Trigonal Sn4ZnTe5 from first principles

Sn4ZnTe5 was built from Cd4ZnSe5 (R-3m; itself made from CdSe by substitution) by replacing Cd by Mg, then replacing Se by Te, then replacing Mg by Sn.

How was it computed?
r2SCAN: meta-GGA DFT (VASP), gave the structure
PBEsol: plane-wave DFT (VASP), relaxed for itself
PET-OMat-S: machine-learned potential, relaxed for itself

Computing times, on virtual CPUs of a shared Intel Xeon server
Method | k-points | One run
r2SCAN (VASP) | 9×9×9 | 4 min on 16 CPUs
PBEsol (VASP) | 9×9×9 | 3.5 min on 4 CPUs
OFR2 (VASP) | 9×9×9 | 3 min on 12 CPUs
HSE06 (VASP) | 5×5×5 | 94 min on 16 CPUs
PET-OMat-S | n/a | under 1 s on 1 CPU
One run is the wall time to compute the 10-atom cell from scratch, at fixed geometry with those k-points, plus any analysis of its bands, orbitals and charges, which differs between methods.

A machine-learned potential finds that this structure, once disturbed, distorts and gains at least 17 meV per atom. The density of states is a broadened average over interpolated bands, and can be 20% or more from the value at the Fermi level itself.

Where are the atoms?
The crystal is trigonal, R-3m (No. 166, hexagonal axes), with a = 4.420 Å, c = 53.913 Å. Its sites are Zn 3a (0, 0, 0); Te 6c (0, 0, 0.3052), 6c (0, 0, 0.0974), 3b (0, 0, 1/2); Sn 6c (0, 0, 0.3963), 6c (0, 0, 0.2014).

What does the calculation predict?
Property | r2SCAN | PBEsol | PET-OMat-S
Formation energy (eV/atom) | −0.241 | −0.250 | −0.269
Volume per atom (Å³) | 30.41 | 29.26 | 30.91
Density of states at E_F (states/eV per atom) | 0.12 | 0.16 | n/a

It has no band gap in r2SCAN, and the states at the Fermi level are mainly Sn p and Te p.

What is known of its stability?
At 0 K, PET-OMat-S finds it unstable, with imaginary vibration at the zone centre (down to 32i cm⁻¹).